Tetragonal CaMnFeP2 from first principles

CaMnFeP2 was modelled from CaMnCoP2 (I-4m2; itself made from CaFe2As2 by substitution) by replacing Co by Fe.

How was it computed?
The geometry is from PBEsol (GPAW, 650 eV cutoff) under symmetry constraints. Values from the machine-learned potential SevenNet-0 follow a separate relaxation.

Computing times, on virtual CPUs of a shared server
Method | k-points | One run
PBEsol (GPAW) | 10×10×10 | 3.7 min on 8 CPUs
SevenNet-0 | n/a | under 1 s on 1 CPU
One run is the wall time to compute the 5-atom cell from scratch, at fixed geometry with those k-points, plus any analysis of its bands, orbitals and charges, which differs between methods.

The density of states is a broadened average over interpolated bands, and can be 20% or more from the value at the Fermi level itself. The formation energy's elemental references include antiferromagnetic fcc Mn and orthorhombic P. The spins were started parallel, and another order may lie lower.

Where are the atoms?
The crystal is tetragonal (I-4m2). Its primitive cell in extended XYZ format, in Å:
5
Lattice="0 -3.836 0 3.836 0 0 1.918 -1.918 4.8322" pbc="T T T"
P 1.918 -1.918 3.5
P 3.836 -3.836 1.333
Ca 1.918 -1.918 0
Mn 3.836 -1.918 2.416
Fe 1.918 -3.836 2.416

What does the calculation predict?
Property | PBEsol | SevenNet-0
Formation energy (eV/atom) | −0.879 | −0.832
Spin moment per atom (μB) | 0.10 | n/a
Volume per atom (Å³) | 14.22 | 14.72
Bulk modulus (GPa) | n/a | 83
Density of states at E_F (states/eV per atom) | 0.84 | n/a

It has no band gap in PBEsol, and the states at the Fermi level are mainly Mn d and Fe d. In VASP, PBEsol gives a spin moment per atom of 0.00 μB.

What is known of its stability?
At 0 K, SevenNet-0 finds it unstable, with imaginary vibration in a supercell of 40 atoms (down to 90i cm⁻¹).